Sc4CuAg3 (Im-3m)

This crystal was derived from ScAg (Pm-3m) by replacing 25% of the Ag by Cu in an ordered pattern.

We optimised the atoms and lattice with plane-wave PBEsol in VASP, keeping the symmetry. For comparison we relaxed it with the machine-learned potential PET-OMAD-S and LDA (Quantum ESPRESSO).

Computing times, on virtual CPUs of a shared Intel Xeon server
Method | k-points | One run
PBEsol (VASP) | 7×7×7 | not given
LDA (Quantum ESPRESSO) | 7×7×7 | 1.8 min on 6 CPUs
PET-OMAD-S | n/a | under 1 s on 1 CPU
One run is the wall time to compute the 8-atom cell from scratch, at fixed geometry with those k-points, plus any analysis of its bands, orbitals and charges, which differs between methods.

The density of states is a broadened average over interpolated bands, and can be 20% or more from the value at the Fermi level itself.

Cubic, Im-3m (No. 229), with a = 6.693 Å
Sc 8c (1/4, 1/4, 1/4)
Cu 2a (0, 0, 0)
Ag 6b (0, 0, 1/2)

At 0 K, PBEsol finds a vibration that is very soft or unstable. Its PBEsol energy of mixing from ScAg and ScCu in the Pm-3m structure is +18 meV/atom.

Property | PBEsol | PET-OMAD-S | LDA
Formation energy (eV/atom) | −0.271 | −0.274 | −0.300
Volume per atom (Å³) | 18.74 | 18.67 | 17.97
Bulk modulus (GPa) | 93 | 87 | 105
Density of states within 0.4 eV of E_F (states/eV per atom) | 0.98 | n/a | 0.97
Shear modulus (GPa) | 33 | 34 | 35
Debye temperature from elasticity (K) | 290 | 292 | 296

It has no band gap in PBEsol, and the states at the Fermi level are mainly Sc d.